Computed properties of MgCd3Zn2S6 (P3m1)

The starting structure is that of ZnS (P6_3mc), with 1/2 of the Zn replaced by Cd and 1/6 of the Zn replaced by Mg in one ordered arrangement.

PBE: plane-wave DFT (GPAW), gave the structure
HSE06@PBE: hybrid DFT (GPAW), at the PBE geometry
PET-OMat-S: machine-learned potential, relaxed for itself

Computing times, on virtual CPUs of a shared server
Method | k-points | One run
PBE (GPAW) | 8×8×2 | 2.2 min on 4 CPUs
HSE06@PBE (GPAW) | 4×4×1 | 91 s on 4 CPUs
PET-OMat-S | n/a | under 1 s on 1 CPU
One run is the wall time to compute the 12-atom cell from scratch, at fixed geometry with those k-points, plus any analysis of its bands, orbitals and charges, which differs between methods.

The formation energy's elemental references include the S8 molecule.

data_MgCd3Zn2S6
_symmetry_space_group_name_H-M 'P3m1'
_symmetry_Int_Tables_number 156
_cell_length_a 4.036
_cell_length_b 4.036
_cell_length_c 19.946
_cell_angle_alpha 90
_cell_angle_beta 90
_cell_angle_gamma 120
loop_
_atom_site_label
_atom_site_fract_x
_atom_site_fract_y
_atom_site_fract_z
Mg1 0 0 0.488
S1 0.3333 0.6667 0.964
S2 0.6667 0.3333 0.4479
S3 0.6667 0.3333 0.7877
S4 0.3333 0.6667 0.2944
S5 0 0 0.6112
S6 0 0 0.1411
Zn1 0.6667 0.3333 0.3298
Zn2 0.3333 0.6667 0.1762
Cd1 0.3333 0.6667 0.8364
Cd2 0.6667 0.3333 0.6602
Cd3 0 0 0.013

Property | Method and value
Band gap (eV) | PBE gives 1.35, HSE06@PBE gives 2.27
Formation energy (eV/atom) | PBE gives −0.821, PET-OMat-S gives −0.809
Volume per atom (Å³) | PBE gives 23.45, PET-OMat-S gives 23.61
Bulk modulus (GPa) | PET-OMat-S gives 57
Harmonic-mean electron mass (m_e) | PBE gives 0.164
Harmonic-mean hole mass (m_e) | PBE gives 0.49

In PBE the gap is direct; the valence edge is mainly S p; the conduction edge is mainly S s, Zn s and Cd s.

At 0 K, PET-OMat-S finds no imaginary vibration in a supercell of 48 atoms.